Crystal record: Fe6NiPtB8 (C2)

This crystal was derived from Fe3NiB4 (Imm2; itself made from FeB by substitution) by replacing 50% of the Ni by Pt in an ordered pattern.

We optimised the atoms and lattice with plane-wave PBEsol in VASP, keeping the symmetry. We then ran r2SCAN (VASP) on the result. For comparison we relaxed it with the machine-learned potential PET-OMat-S.

Computing times, on virtual CPUs of a shared Intel Xeon server
Method | k-points | One run
PBEsol (VASP) | 8×8×8 | 4.9 min on 16 CPUs
r2SCAN (VASP) | 8×8×8 | 16 min on 16 CPUs
PET-OMat-S | n/a | under 1 s on 1 CPU
One run is the wall time to compute the 16-atom cell from scratch, at fixed geometry with those k-points, plus any analysis of its bands, orbitals and charges, which differs between methods.

The density of states is a broadened average over interpolated bands, and can be 20% or more from the value at the Fermi level itself. Bulk Fe6NiPtB8 was computed with parallel spins. At its relaxed geometry under PBEsol, one antiparallel start ends about 25 meV per magnetic atom higher, and no other order was tried.

Formation energy (eV/atom): PBEsol gives −0.350, PET-OMat-S gives −0.268
Spin moment per atom (μB): PBEsol gives 0.42, r2SCAN gives 0.51
Volume per atom (Å³): PBEsol gives 8.15, PET-OMat-S gives 8.38
Bulk modulus (GPa): PET-OMat-S gives 247
Density of states within 0.4 eV of E_F (states/eV per atom): PBEsol gives 0.62, r2SCAN gives 0.47

It has no band gap in PBEsol, and the states at the Fermi level are mainly Fe d.

At 0 K, PET-OMat-S finds no imaginary vibration in a supercell of 64 atoms. Its PBEsol energy of mixing from Fe3NiB4 and Fe3PtB4 in the Imm2 structure is +4 meV/atom.

Monoclinic, C2 (No. 5), with a = 4.192 Å, b = 14.848 Å, c = 4.190 Å, β = 90.2°
B 4c (0.250, 0.0886, 0.748), 2a (0, 0.8422, 0), 2b (0, 0.3423, 1/2), 2a (0, 0.1550, 0), 2b (0, 0.6591, 1/2), 4c (0.257, 0.4161, 0.743)
Fe 4c (0.254, 0.0544, 0.248), 2a (0, 0.6928, 0), 2b (0, 0.1922, 1/2), 4c (0.255, 0.4466, 0.254)
Pt 2a (0, 0.3015, 0)
Ni 2b (0, 0.8035, 1/2)